Relaxed structures from a DFT study of Ta on Y's site in Y2O3 (Ia-3)

They can include metastable forms and reference structures, such as a clean host or a free molecule. Learned potentials proposed many of the starting structures, and made any amorphous part.

A periodic cell (O96TaY63, charge +1, atomic moments summing to 0.8 μB), relaxed in r2SCAN:
160
Lattice="-10.6087 -10.6087 0 -10.6087 0 -10.6087 0 -10.6087 -10.6087" pbc="T T T"
Y -21.187 -21.188 -21.204
O -12.043 -11.98 -20.172
O -14.863 -14.422 -19.838
O -17.296 -16.997 -19.723
Y -13.603 -15.914 -18.566
Y -12.9 -10.609 -18.566
Y -15.91 -13.261 -18.22
Y -10.583 -7.962 -18.233
O -9.088 -9.642 -17.506
O -17.289 -14.875 -17.41
O -14.522 -11.652 -17.408
O -17 -19.783 -17.332
O -14.891 -17.427 -17.288
O -11.641 -12.109 -17.292
O -19.719 -17.311 -16.966
O -14.416 -14.542 -16.955
O -12.043 -9.237 -16.959
Y -13.26 -18.224 -15.912
Y -15.912 -15.907 -15.908
Y -18.567 -13.604 -15.917
Y -13.256 -12.919 -15.913
Y -10.578 -10.637 -15.927
Y -7.947 -8.308 -15.918
O -14.44 -19.85 -14.892
O -17.406 -17.299 -14.876
O -12.099 -14.535 -14.866
O -9.097 -11.992 -14.862
O -14.408 -9.231 -14.869
O -9.56 -9.118 -14.566
O -11.654 -17.411 -14.533
O -16.959 -14.42 -14.535
O -14.86 -12.102 -14.53
O -11.651 -6.798 -14.541
O -14.537 -16.964 -14.418
O -19.84 -14.871 -14.421
O -9.229 -14.871 -14.427
O -11.969 -11.641 -14.432
O -6.679 -9.572 -14.439
Y -15.914 -18.566 -13.601
Y -10.607 -13.26 -13.601
Y -18.222 -15.913 -13.261
Y -12.922 -15.913 -13.261
Y -13.603 -10.607 -13.261
Y -8.295 -10.608 -13.256
Y -2.994 -10.61 -13.261
Y -12.913 -5.304 -13.261
Y -10.607 -18.565 -12.921
Y -15.914 -13.26 -12.921
Y -5.302 -13.262 -12.912
Y -10.61 -7.957 -12.924
O -11.969 -20.185 -12.09
O -9.229 -16.955 -12.096
O -14.537 -14.862 -12.105
O -17.287 -11.645 -12.084
O -6.677 -11.649 -12.103
O -11.992 -9.562 -12.103
O -9.231 -6.347 -12.102
O -11.654 -14.415 -11.99
O -20.169 -12.099 -11.956
O -9.564 -12.097 -11.988
O -14.889 -9.12 -11.977
O -4.252 -9.115 -11.992
O -6.351 -6.798 -11.988
O -11.651 -3.81 -11.982
O -12.099 -17.291 -11.657
O -6.795 -14.539 -11.652
O -3.799 -11.986 -11.653
O -9.117 -9.226 -11.661
O -17.406 -14.527 -11.646
O -14.439 -11.976 -11.63
O -12.101 -6.683 -11.65
Y -7.985 -18.211 -10.61
Y -15.911 -15.919 -10.615
Y -10.617 -15.903 -10.609
Y -13.26 -13.602 -10.61
Y -18.555 -12.909 -10.604
Y -7.954 -12.913 -10.607
Y -15.909 -10.619 -10.597
Y -10.609 -10.605 -10.607
Y -5.299 -10.609 -10.606
Y -13.265 -8.298 -10.609
Y -2.647 -8.298 -10.61
Y -7.959 -7.613 -10.605
Y -15.911 -5.308 -10.605
Y -10.607 -5.302 -10.607
Y -13.249 -2.99 -10.602
O -9.115 -14.532 -9.568
O -12.107 -11.982 -9.568
O -6.792 -9.23 -9.569
O -14.429 -6.69 -9.555
O -3.807 -6.675 -9.568
O -9.111 -3.906 -9.556
O -17.61 -9.334 -9.404
O -9.573 -17.395 -9.237
O -14.891 -14.399 -9.235
O -6.342 -12.102 -9.23
O -16.999 -12.043 -9.191
O -11.665 -9.115 -9.227
O -1.032 -9.108 -9.23
O -9.566 -6.791 -9.228
O -11.995 -14.86 -9.118
O -9.23 -11.649 -9.117
O -14.563 -9.56 -9.115
O -3.913 -9.565 -9.115
O -6.68 -6.342 -9.113
O -11.976 -4.25 -9.1
O -9.087 -0.967 -9.017
Y -10.608 -13.256 -8.302
Y -15.917 -7.965 -8.276
Y -5.301 -7.956 -8.303
Y -10.583 -2.647 -8.29
Y -8.299 -15.909 -7.96
Ta -18.174 -10.609 -7.957
Y -12.924 -10.609 -7.957
Y -7.608 -10.608 -7.957
Y -8.299 -5.309 -7.953
Y -2.994 -5.303 -7.957
Y -10.608 -7.961 -7.612
Y -5.308 -2.643 -7.638
O -14.563 -11.657 -6.799
O -9.23 -9.568 -6.797
O -11.995 -6.357 -6.796
O -1.367 -6.359 -6.814
O -6.687 -4.219 -6.8
O -9.566 -14.426 -6.686
O -11.665 -12.102 -6.686
O -6.342 -9.115 -6.684
O -4.255 -6.795 -6.685
O -9.572 -3.822 -6.677
O -7.001 -1.274 -6.511
O -3.82 -3.918 -6.36
O -6.792 -11.988 -6.345
O -12.108 -9.235 -6.347
O -9.115 -6.685 -6.346
Y -13.265 -12.919 -5.306
Y -15.909 -10.598 -5.317
Y -10.609 -10.612 -5.307
Y -5.3 -10.608 -5.308
Y -7.953 -8.304 -5.306
Y -2.641 -7.619 -5.312
Y -10.617 -5.314 -5.306
Y -5.303 -5.301 -5.31
Y 0.002 -5.306 -5.307
Y -7.985 -3.006 -5.304
O -9.117 -11.991 -4.253
O -6.794 -6.678 -4.261
O -1.492 -3.925 -4.264
O -9.564 -9.12 -3.927
O -6.352 -3.796 -3.936
O -4.281 -1.488 -3.937
O -11.992 -11.655 -3.811
O -6.677 -9.568 -3.811
O -3.92 -6.344 -3.82
Y -10.609 -13.26 -2.99
Y -5.302 -7.954 -3.002
Y -8.295 -10.61 -2.658
Y -7.61 -5.304 -2.653
O -3.921 -4.264 -1.486
O -6.353 -6.812 -1.369
O -9.096 -9.225 -1.052

A periodic cell (O96TaY63, charge -2), relaxed in r2SCAN:
160
Lattice="-10.6087 -10.6087 0 -10.6087 0 -10.6087 0 -10.6087 -10.6087" pbc="T T T"
Y -21.076 -21.061 -21.094
O -12.034 -11.956 -20.144
O -17.285 -16.87 -19.767
O -14.852 -14.404 -19.847
Ta -18.581 -20.632 -18.833
Y -13.613 -15.916 -18.59
Y -12.918 -10.591 -18.569
Y -10.452 -8.026 -18.318
Y -15.926 -13.269 -18.237
O -17.015 -19.896 -17.422
O -17.302 -14.868 -17.406
O -14.544 -11.663 -17.423
O -14.913 -17.433 -17.305
O -11.666 -12.114 -17.281
O -9.193 -9.803 -17.326
O -14.429 -14.55 -16.971
O -12.057 -9.247 -16.954
O -19.778 -17.27 -16.858
Y -7.941 -8.309 -15.998
Y -13.273 -18.227 -15.926
Y -15.927 -15.916 -15.929
Y -18.582 -13.606 -15.92
Y -13.273 -12.931 -15.929
Y -10.64 -10.642 -15.867
O -14.405 -19.833 -14.869
O -17.404 -17.306 -14.908
O -12.113 -14.543 -14.889
O -14.412 -9.244 -14.895
O -9.133 -12.017 -14.841
O -11.674 -17.403 -14.557
O -16.962 -14.428 -14.55
O -14.883 -12.109 -14.558
O -9.563 -9.112 -14.555
O -6.684 -9.557 -14.464
O -11.662 -6.789 -14.527
O -14.548 -16.953 -14.439
O -9.253 -14.919 -14.391
O -19.844 -14.848 -14.409
O -12.008 -11.687 -14.407
Y -15.921 -18.58 -13.63
Y -10.61 -13.279 -13.606
Y -18.227 -15.921 -13.283
Y -12.939 -15.908 -13.273
Y -13.609 -10.609 -13.275
Y -8.292 -10.606 -13.293
Y -2.97 -10.594 -13.254
Y -12.916 -5.293 -13.256
Y -10.611 -18.548 -12.934
Y -15.923 -13.264 -12.934
Y -5.292 -13.263 -12.93
Y -10.602 -7.947 -12.934
O -11.973 -20.129 -12.093
O -9.256 -16.945 -12.064
O -14.559 -14.877 -12.111
O -17.262 -11.646 -12.127
O -6.678 -11.645 -12.125
O -11.98 -9.558 -12.127
O -9.233 -6.338 -12.106
O -11.703 -14.382 -12.008
O -9.566 -12.103 -11.993
O -14.844 -9.131 -11.996
O -4.28 -9.118 -12.001
O -6.356 -6.804 -12.007
O -11.641 -3.796 -11.968
O -20.141 -12.061 -11.948
O -12.127 -17.258 -11.673
O -17.422 -14.541 -11.677
O -6.794 -14.527 -11.655
O -14.392 -12.008 -11.696
O -9.111 -9.229 -11.673
O -3.801 -11.97 -11.638
O -12.095 -6.673 -11.644
Y -10.627 -15.853 -10.636
Y -13.285 -13.608 -10.598
Y -18.514 -12.896 -10.586
Y -7.953 -12.913 -10.619
Y -15.854 -10.677 -10.584
Y -10.611 -10.607 -10.629
Y -5.306 -10.604 -10.622
Y -13.268 -8.296 -10.612
Y -2.664 -8.284 -10.627
Y -7.961 -7.608 -10.623
Y -10.604 -5.284 -10.605
Y -5.316 -5.295 -10.606
Y -13.232 -2.954 -10.593
Y -8.094 -18.274 -10.438
O -17.356 -9.321 -9.656
O -9.111 -14.494 -9.565
O -12.11 -11.971 -9.58
O -6.812 -9.229 -9.582
O -14.427 -6.682 -9.575
O -3.835 -6.683 -9.573
O -9.106 -3.903 -9.563
O -16.836 -12.201 -9.322
O -9.709 -17.228 -9.22
O -14.866 -14.454 -9.229
O -6.349 -12.099 -9.241
O -11.642 -9.107 -9.248
O -1.159 -9.065 -9.218
O -9.573 -6.792 -9.24
O -12 -14.828 -9.114
O -9.232 -11.628 -9.132
O -3.958 -9.574 -9.116
O -14.522 -9.541 -9.11
O -6.701 -6.352 -9.133
O -11.971 -4.239 -9.096
O -9.087 -0.989 -9.032
Y -10.604 -13.249 -8.311
Y -5.311 -7.951 -8.315
Y -15.988 -7.949 -8.313
Y -10.563 -2.609 -8.29
Y -12.915 -10.601 -7.961
Y -7.612 -10.606 -7.971
Y -8.307 -5.302 -7.955
Y -2.991 -5.309 -7.954
Y -8.322 -15.948 -7.94
Y -10.611 -7.958 -7.621
Y -5.345 -2.625 -7.593
O -14.496 -11.657 -6.812
O -9.23 -9.567 -6.821
O -12.004 -6.354 -6.817
O -1.387 -6.333 -6.796
O -6.69 -4.329 -6.793
O -9.575 -14.41 -6.686
O -11.638 -12.094 -6.688
O -6.351 -9.118 -6.701
O -4.262 -6.818 -6.688
O -9.574 -3.822 -6.681
O -6.808 -11.988 -6.36
O -12.097 -9.224 -6.356
O -9.127 -6.69 -6.356
O -3.801 -3.937 -6.331
O -6.629 -1.571 -6.111
Y -5.326 -0.044 -5.354
Y -13.257 -12.914 -5.303
Y -10.603 -10.604 -5.31
Y -5.306 -10.606 -5.319
Y -7.954 -8.303 -5.316
Y -2.619 -7.62 -5.335
Y -10.617 -5.306 -5.314
Y -5.296 -5.316 -5.296
Y -0.034 -5.298 -5.316
Y -7.939 -3.031 -5.279
O -9.112 -11.98 -4.264
O -6.801 -6.705 -4.259
O -1.498 -3.9 -4.224
O -9.572 -9.097 -3.968
O -6.337 -3.869 -3.887
O -4.217 -1.496 -3.907
O -11.965 -11.633 -3.81
O -6.675 -9.57 -3.837
O -3.916 -6.361 -3.802
Y -10.593 -13.227 -2.958
Y -5.308 -7.964 -2.983
Y -8.289 -10.597 -2.655
Y -7.613 -5.35 -2.613
O -3.903 -4.233 -1.496
O -6.342 -6.82 -1.371
O -9.096 -9.181 -1.167
Y -5.311 -5.315 -0.028

A periodic cell (O96TaY63, charge -2), relaxed in r2SCAN:
160
Lattice="-10.6087 -10.6087 0 -10.6087 0 -10.6087 0 -10.6087 -10.6087" pbc="T T T"
Y -21.077 -21.067 -21.091
O -12.042 -11.962 -20.143
O -17.285 -16.861 -19.772
O -14.851 -14.408 -19.845
Ta -18.547 -20.681 -18.849
Y -13.614 -15.923 -18.589
Y -12.916 -10.595 -18.569
Y -10.445 -8.036 -18.315
Y -15.924 -13.273 -18.236
O -16.986 -19.939 -17.429
O -17.301 -14.871 -17.402
O -14.543 -11.666 -17.422
O -9.169 -9.822 -17.355
O -14.914 -17.436 -17.3
O -11.667 -12.118 -17.281
O -14.428 -14.552 -16.97
O -12.044 -9.248 -16.956
O -19.785 -17.285 -16.854
Y -7.923 -8.322 -16.019
Y -13.272 -18.23 -15.923
Y -15.924 -15.919 -15.927
Y -18.58 -13.61 -15.919
Y -13.272 -12.932 -15.927
Y -10.626 -10.649 -15.877
O -14.396 -19.835 -14.857
O -17.403 -17.311 -14.911
O -12.112 -14.545 -14.887
O -14.407 -9.247 -14.897
O -9.131 -12.023 -14.84
O -11.672 -17.407 -14.554
O -14.881 -12.111 -14.555
O -9.555 -9.117 -14.569
O -16.961 -14.431 -14.544
O -6.677 -9.557 -14.464
O -11.663 -6.795 -14.53
O -14.546 -16.956 -14.436
O -19.842 -14.852 -14.409
O -9.254 -14.922 -14.388
O -12.003 -11.685 -14.412
Y -15.918 -18.582 -13.627
Y -10.609 -13.28 -13.605
Y -18.225 -15.924 -13.283
Y -12.936 -15.912 -13.271
Y -13.605 -10.61 -13.276
Y -8.287 -10.608 -13.298
Y -12.914 -5.297 -13.258
Y -2.964 -10.598 -13.246
Y -10.608 -18.552 -12.93
Y -15.921 -13.265 -12.931
Y -5.289 -13.267 -12.929
Y -10.597 -7.953 -12.943
O -11.972 -20.132 -12.085
O -9.257 -16.949 -12.061
O -14.557 -14.879 -12.111
O -17.259 -11.656 -12.106
O -6.675 -11.646 -12.125
O -11.975 -9.562 -12.128
O -9.23 -6.343 -12.108
O -11.701 -14.384 -12.006
O -9.562 -12.105 -11.993
O -14.838 -9.131 -11.996
O -4.277 -9.117 -11.995
O -6.354 -6.802 -12.006
O -11.638 -3.8 -11.968
O -20.135 -12.068 -11.938
O -12.127 -17.261 -11.671
O -17.42 -14.536 -11.664
O -6.793 -14.528 -11.654
O -14.394 -12.009 -11.691
O -9.106 -9.232 -11.68
O -3.8 -11.973 -11.633
O -12.09 -6.678 -11.649
Y -10.625 -15.858 -10.632
Y -13.281 -13.606 -10.601
Y -18.522 -12.89 -10.575
Y -7.951 -12.917 -10.618
Y -15.851 -10.662 -10.579
Y -10.606 -10.608 -10.63
Y -5.304 -10.607 -10.62
Y -13.262 -8.297 -10.61
Y -2.66 -8.284 -10.621
Y -7.96 -7.611 -10.623
Y -10.602 -5.29 -10.607
Y -5.316 -5.296 -10.607
Y -13.233 -2.96 -10.593
Y -8.093 -18.285 -10.426
O -17.332 -9.289 -9.685
O -9.113 -14.498 -9.564
O -12.105 -11.973 -9.581
O -6.811 -9.231 -9.58
O -14.424 -6.687 -9.574
O -3.833 -6.673 -9.57
O -9.105 -3.908 -9.563
O -9.714 -17.233 -9.214
O -14.898 -14.416 -9.239
O -16.945 -12.053 -9.22
O -6.346 -12.102 -9.239
O -11.635 -9.11 -9.247
O -1.151 -9.072 -9.215
O -9.571 -6.797 -9.239
O -12.01 -14.825 -9.114
O -9.229 -11.632 -9.131
O -3.955 -9.57 -9.113
O -14.512 -9.545 -9.11
O -6.7 -6.354 -9.133
O -11.973 -4.25 -9.099
O -9.113 -1.005 -9.024
Y -10.601 -13.253 -8.311
Y -15.995 -7.954 -8.311
Y -5.31 -7.951 -8.313
Y -10.571 -2.62 -8.288
Y -12.911 -10.604 -7.96
Y -7.61 -10.61 -7.97
Y -8.307 -5.304 -7.954
Y -2.997 -5.3 -7.95
Y -8.318 -15.958 -7.937
Y -10.608 -7.962 -7.619
Y -5.358 -2.605 -7.584
O -14.491 -11.66 -6.809
O -9.227 -9.571 -6.818
O -12.003 -6.358 -6.815
O -1.394 -6.329 -6.799
O -6.691 -4.324 -6.797
O -9.572 -14.416 -6.685
O -11.632 -12.097 -6.686
O -6.348 -9.121 -6.699
O -4.263 -6.815 -6.689
O -9.577 -3.829 -6.678
O -6.806 -11.991 -6.358
O -12.093 -9.228 -6.353
O -9.125 -6.694 -6.354
O -3.808 -3.931 -6.333
O -6.619 -1.578 -6.077
Y -13.252 -12.918 -5.301
Y -10.599 -10.608 -5.306
Y -5.303 -10.61 -5.319
Y -7.952 -8.307 -5.314
Y -2.617 -7.622 -5.339
Y -10.617 -5.311 -5.31
Y -5.296 -5.315 -5.296
Y -0.032 -5.305 -5.318
Y -7.941 -3.039 -5.273
Y -5.312 -0.047 -5.34
O -9.106 -11.982 -4.256
O -6.8 -6.709 -4.261
O -1.494 -3.904 -4.224
O -9.567 -9.101 -3.964
O -6.336 -3.876 -3.884
O -4.204 -1.503 -3.9
O -11.957 -11.636 -3.805
O -6.671 -9.577 -3.833
O -3.913 -6.363 -3.806
Y -10.589 -13.233 -2.956
Y -5.304 -7.965 -2.983
Y -8.284 -10.598 -2.648
Y -7.612 -5.356 -2.608
O -3.9 -4.236 -1.498
O -6.334 -6.819 -1.377
O -9.1 -9.188 -1.163
Y -5.31 -5.321 -0.028

A periodic cell (O96TaY63, charge -1, atomic moments summing to 0.7 μB), relaxed in r2SCAN:
160
Lattice="-10.6087 -10.6087 0 -10.6087 0 -10.6087 0 -10.6087 -10.6087" pbc="T T T"
Y -21.107 -21.093 -21.13
O -12.042 -11.964 -20.162
O -14.861 -14.42 -19.844
O -17.304 -16.959 -19.714
Ta -18.539 -20.744 -18.849
Y -13.603 -15.914 -18.579
Y -12.916 -10.601 -18.575
Y -10.504 -8.015 -18.308
Y -15.917 -13.265 -18.233
O -17.085 -19.818 -17.447
O -17.298 -14.864 -17.413
O -14.536 -11.661 -17.421
O -9.172 -9.76 -17.381
O -14.894 -17.439 -17.302
O -11.663 -12.115 -17.287
O -19.725 -17.317 -16.952
O -14.428 -14.551 -16.965
O -12.049 -9.243 -16.967
Y -13.262 -18.23 -15.919
Y -15.927 -15.923 -15.932
Y -18.571 -13.605 -15.916
Y -13.27 -12.931 -15.925
Y -10.626 -10.652 -15.889
Y -7.945 -8.32 -15.941
O -14.411 -19.833 -14.872
O -17.414 -17.305 -14.892
O -12.11 -14.543 -14.884
O -14.408 -9.237 -14.889
O -9.134 -12.017 -14.849
O -14.875 -12.108 -14.551
O -9.56 -9.12 -14.563
O -11.668 -17.408 -14.548
O -16.955 -14.43 -14.546
O -6.679 -9.553 -14.461
O -11.645 -6.796 -14.542
O -14.546 -16.951 -14.439
O -19.839 -14.866 -14.423
O -9.248 -14.911 -14.388
O -11.999 -11.674 -14.419
Y -15.909 -18.572 -13.621
Y -10.611 -13.278 -13.605
Y -18.221 -15.912 -13.27
Y -12.934 -15.911 -13.272
Y -13.605 -10.608 -13.275
Y -8.29 -10.621 -13.288
Y -2.977 -10.601 -13.26
Y -12.914 -5.3 -13.266
Y -10.609 -18.557 -12.933
Y -15.914 -13.265 -12.931
Y -5.293 -13.268 -12.929
Y -10.6 -7.953 -12.933
O -11.971 -20.149 -12.088
O -9.25 -16.96 -12.069
O -14.551 -14.875 -12.109
O -17.265 -11.654 -12.105
O -6.674 -11.649 -12.122
O -11.975 -9.563 -12.124
O -9.228 -6.342 -12.109
O -11.692 -14.394 -12.002
O -9.563 -12.103 -11.995
O -14.847 -9.13 -11.991
O -4.269 -9.116 -11.998
O -6.348 -6.795 -12.002
O -11.646 -3.804 -11.981
O -20.145 -12.076 -11.941
O -12.12 -17.268 -11.671
O -17.415 -14.527 -11.658
O -14.399 -12.002 -11.681
O -9.103 -9.231 -11.681
O -12.088 -6.678 -11.656
O -6.794 -14.536 -11.642
O -3.801 -11.98 -11.645
Y -10.626 -15.87 -10.632
Y -13.278 -13.604 -10.602
Y -18.526 -12.896 -10.583
Y -7.952 -12.91 -10.62
Y -15.86 -10.659 -10.59
Y -10.601 -10.606 -10.627
Y -5.301 -10.605 -10.619
Y -13.251 -8.299 -10.622
Y -2.66 -8.285 -10.622
Y -7.956 -7.61 -10.62
Y -10.601 -5.29 -10.611
Y -5.311 -5.294 -10.603
Y -13.24 -2.972 -10.601
Y -8.074 -18.277 -10.48
O -9.117 -14.495 -9.573
O -12.099 -11.974 -9.583
O -17.332 -9.282 -9.641
O -6.804 -9.229 -9.579
O -14.42 -6.686 -9.571
O -3.824 -6.671 -9.571
O -9.108 -3.904 -9.563
O -9.668 -17.255 -9.222
O -14.896 -14.405 -9.234
O -6.345 -12.1 -9.24
O -16.973 -12.031 -9.213
O -11.634 -9.109 -9.247
O -1.121 -9.078 -9.227
O -9.568 -6.793 -9.241
O -12.003 -14.837 -9.119
O -9.228 -11.635 -9.128
O -14.505 -9.553 -9.118
O -3.946 -9.567 -9.118
O -6.695 -6.351 -9.128
O -11.975 -4.249 -9.104
O -9.132 -0.997 -9.018
Y -10.609 -13.25 -8.312
Y -15.918 -7.963 -8.322
Y -5.306 -7.949 -8.31
Y -10.581 -2.633 -8.288
Y -8.321 -15.906 -7.963
Y -12.899 -10.605 -7.963
Y -7.609 -10.606 -7.966
Y -8.305 -5.303 -7.954
Y -2.998 -5.293 -7.954
Y -10.603 -7.957 -7.619
Y -5.364 -2.597 -7.589
O -14.508 -11.637 -6.817
O -9.226 -9.569 -6.811
O -11.995 -6.353 -6.809
O -1.368 -6.348 -6.82
O -6.692 -4.306 -6.799
O -9.567 -14.417 -6.688
O -11.638 -12.097 -6.688
O -6.345 -9.117 -6.695
O -4.253 -6.806 -6.689
O -9.579 -3.826 -6.678
O -6.801 -11.988 -6.355
O -12.09 -9.228 -6.354
O -9.118 -6.69 -6.353
O -3.815 -3.921 -6.342
O -6.646 -1.537 -6.108
Y -5.324 -0.03 -5.354
Y -13.26 -12.913 -5.31
Y -10.599 -10.609 -5.306
Y -5.3 -10.606 -5.317
Y -7.95 -8.303 -5.31
Y -2.623 -7.619 -5.333
Y -10.61 -5.311 -5.305
Y -5.3 -5.31 -5.302
Y -0.01 -5.315 -5.326
Y -7.942 -3.028 -5.28
O -9.108 -11.988 -4.255
O -6.796 -6.702 -4.253
O -1.483 -3.917 -4.255
O -9.565 -9.108 -3.956
O -6.34 -3.866 -3.89
O -4.233 -1.486 -3.92
O -11.968 -11.646 -3.81
O -6.671 -9.577 -3.826
O -3.915 -6.363 -3.811
Y -10.594 -13.243 -2.972
Y -5.307 -7.963 -2.981
Y -8.285 -10.604 -2.654
Y -7.612 -5.347 -2.617
O -3.915 -4.258 -1.488
O -6.354 -6.829 -1.353
O -9.096 -9.2 -1.145
Y -5.32 -5.322 -0.011

A periodic cell (O96TaY63, charge -1, atomic moments summing to 0.7 μB), relaxed in r2SCAN:
160
Lattice="-10.6087 -10.6087 0 -10.6087 0 -10.6087 0 -10.6087 -10.6087" pbc="T T T"
O -12.057 -11.976 -20.166
O -14.862 -14.41 -19.836
O -17.299 -16.908 -19.726
Y -13.604 -15.921 -18.568
Y -12.916 -10.62 -18.557
Y -15.915 -13.269 -18.213
Y -10.574 -7.984 -18.233
O -9.111 -9.63 -17.5
O -17.304 -14.868 -17.394
O -14.555 -11.649 -17.403
O -14.877 -17.398 -17.295
O -11.732 -12.143 -17.295
O -16.902 -19.701 -17.247
O -19.717 -17.319 -16.959
O -14.435 -14.541 -16.951
O -12.036 -9.258 -16.969
Y -10.502 -10.735 -15.995
Y -13.28 -18.221 -15.922
Y -15.919 -15.925 -15.92
Y -18.565 -13.61 -15.903
Y -13.271 -12.933 -15.899
Y -15.911 -10.615 -15.903
Y -7.908 -8.318 -15.934
Y -10.602 -5.323 -15.914
O -17.415 -17.296 -14.857
O -12.121 -14.56 -14.851
O -14.409 -9.24 -14.877
O -14.397 -19.824 -14.838
O -9.096 -12.023 -14.772
O -9.54 -9.148 -14.579
O -11.693 -17.434 -14.52
O -9.249 -14.87 -14.452
O -16.958 -14.422 -14.521
O -14.878 -12.103 -14.522
O -11.646 -6.809 -14.544
O -14.551 -16.952 -14.414
O -19.839 -14.879 -14.415
O -11.971 -11.679 -14.432
O -6.657 -9.568 -14.404
Y -15.914 -18.562 -13.589
Y -10.611 -13.273 -13.588
Y -18.222 -15.915 -13.252
Y -13.589 -10.62 -13.259
Y -8.288 -10.617 -13.258
Y -12.915 -5.312 -13.258
Y -12.935 -15.918 -13.249
Y -2.998 -10.611 -13.248
Y -10.612 -18.55 -12.918
Y -15.91 -13.256 -12.9
Y -5.309 -13.255 -12.933
Y -10.595 -7.979 -12.943
O -12.003 -20.152 -12.106
O -9.247 -16.919 -12.133
O -14.547 -14.878 -12.083
O -17.291 -11.666 -12.062
O -6.673 -11.645 -12.084
O -11.97 -9.575 -12.103
O -9.231 -6.355 -12.101
O -11.668 -14.421 -11.973
O -20.175 -12.101 -11.969
O -9.567 -12.113 -11.957
O -14.847 -9.127 -11.991
O -4.268 -9.111 -11.969
O -6.346 -6.789 -11.974
O -11.646 -3.816 -11.985
O -6.796 -14.519 -11.661
O -9.11 -9.233 -11.657
O -12.093 -6.695 -11.662
O -12.11 -17.286 -11.637
O -17.414 -14.525 -11.632
O -14.415 -11.995 -11.646
O -3.801 -11.983 -11.634
Y -10.634 -21.18 -10.642
Y -7.941 -18.195 -10.631
Y -10.61 -15.91 -10.607
Y -13.264 -13.599 -10.602
Y -18.563 -12.907 -10.592
Y -7.951 -12.919 -10.602
Y -15.94 -10.579 -10.555
Y -10.601 -10.612 -10.606
Y -5.301 -10.614 -10.597
Y -13.261 -8.307 -10.604
Y -2.662 -8.288 -10.597
Y -7.963 -7.615 -10.607
Y -10.622 -5.299 -10.59
Y -5.319 -5.298 -10.59
Y -13.233 -2.992 -10.584
O -17.258 -9.075 -9.789
O -9.12 -14.531 -9.559
O -12.092 -11.992 -9.558
O -6.801 -9.231 -9.558
O -14.418 -6.684 -9.576
O -3.819 -6.668 -9.557
O -9.119 -3.908 -9.573
O -9.578 -17.396 -9.235
O -14.895 -14.388 -9.219
O -6.346 -12.102 -9.218
O -11.64 -9.124 -9.225
O -1.053 -9.106 -9.236
O -9.567 -6.804 -9.226
O -9.19 -0.864 -9.161
O -11.996 -14.867 -9.104
O -17.102 -12.024 -9.077
O -9.227 -11.652 -9.102
O -14.509 -9.582 -9.098
O -3.928 -9.558 -9.101
O -6.69 -6.355 -9.108
O -11.976 -4.26 -9.098
Y -10.605 -13.263 -8.294
Y -15.964 -8 -8.321
Y -5.309 -7.955 -8.289
Y -10.51 -2.603 -8.215
Y -8.304 -15.918 -7.959
Y -12.903 -10.614 -7.951
Y -8.322 -5.314 -7.952
Y -7.61 -10.614 -7.947
Y -2.994 -5.307 -7.943
Ta -7.955 -0.513 -7.686
Y -10.61 -7.97 -7.603
Y -5.311 -2.649 -7.593
O -14.513 -11.667 -6.796
O -9.23 -9.585 -6.786
O -11.998 -6.38 -6.796
O -1.364 -6.368 -6.814
O -6.696 -4.258 -6.805
O -9.569 -14.429 -6.673
O -11.638 -12.111 -6.666
O -6.346 -9.119 -6.674
O -4.252 -6.802 -6.678
O -9.668 -3.966 -6.69
O -6.805 -11.99 -6.335
O -12.102 -9.245 -6.332
O -9.115 -6.725 -6.341
O -3.813 -3.926 -6.344
O -6.744 -1.307 -6.287
Y -8.075 -2.953 -5.426
Y -13.256 -12.92 -5.293
Y -10.604 -10.613 -5.288
Y -15.861 -10.548 -5.321
Y -7.953 -8.311 -5.293
Y -2.63 -7.641 -5.313
Y -10.626 -5.352 -5.28
Y -5.319 -5.291 -5.294
O -6.794 -6.684 -4.271
O -1.483 -3.935 -4.262
O -9.106 -11.989 -4.237
O -6.356 -3.782 -3.953
O -9.565 -9.117 -3.919
O -4.242 -1.48 -3.923
O -11.979 -11.657 -3.791
O -6.675 -9.571 -3.792
O -3.916 -6.355 -3.819
Y -10.604 -13.269 -2.987
Y -5.294 -7.953 -2.984
Y -7.611 -5.267 -2.685
Y -8.292 -10.6 -2.629
O -3.916 -4.248 -1.498
O -6.34 -6.748 -1.414
O -9.135 -9.205 -1.065
Y -5.298 -5.299 -0.004
